Orthorhombic ZrTi4Pt from first principles

This crystal was derived from Ti5Pt (Cmmm) by replacing 20% of the Ti by Zr in an ordered pattern.

We optimised the atoms and lattice with plane-wave r2SCAN in VASP, keeping the symmetry. For comparison we relaxed it with PBEsol (VASP) and the machine-learned potential PET-OMat-S.

Computing times, on virtual CPUs of a shared Intel Xeon server
Method | k-points | One run
r2SCAN (VASP) | 10×10×12 | not given
r2SCAN (GPAW) | 10×10×12 | 7.6 min on 8 CPUs
PBEsol (VASP) | 10×10×12 | not given
MS-B86bl (VASP) | 10×10×12 | not given
PET-OMat-S | n/a | under 1 s on 1 CPU
One run is the wall time to compute the 6-atom cell from scratch, at fixed geometry with those k-points, plus any analysis of its bands, orbitals and charges, which differs between methods.

The density of states is a broadened average over interpolated bands, and can be 20% or more from the value at the Fermi level itself.

data_ZrTi4Pt
_symmetry_space_group_name_H-M 'Cmmm'
_symmetry_Int_Tables_number 65
_cell_length_a 4.399
_cell_length_b 14.019
_cell_length_c 3.41
_cell_angle_alpha 90
_cell_angle_beta 90
_cell_angle_gamma 90
loop_
_atom_site_label
_atom_site_fract_x
_atom_site_fract_y
_atom_site_fract_z
Zr1 0 0 0
Ti1 0 0.3379 0
Ti2 0 0.1824 0.5
Pt1 0 0.5 0.5

Formation energy (eV/atom): r2SCAN gives −0.368, PBEsol gives −0.353, PET-OMat-S gives −0.349
Volume per atom (Å³): r2SCAN gives 17.53, PBEsol gives 16.92, PET-OMat-S gives 17.64
Density of states within 0.4 eV of E_F (states/eV per atom): r2SCAN gives 1.15, PBEsol gives 1.25

It has no band gap in r2SCAN, and the states at the Fermi level are mainly Ti d.

At 0 K, PET-OMat-S finds almost no stiffness against one strain.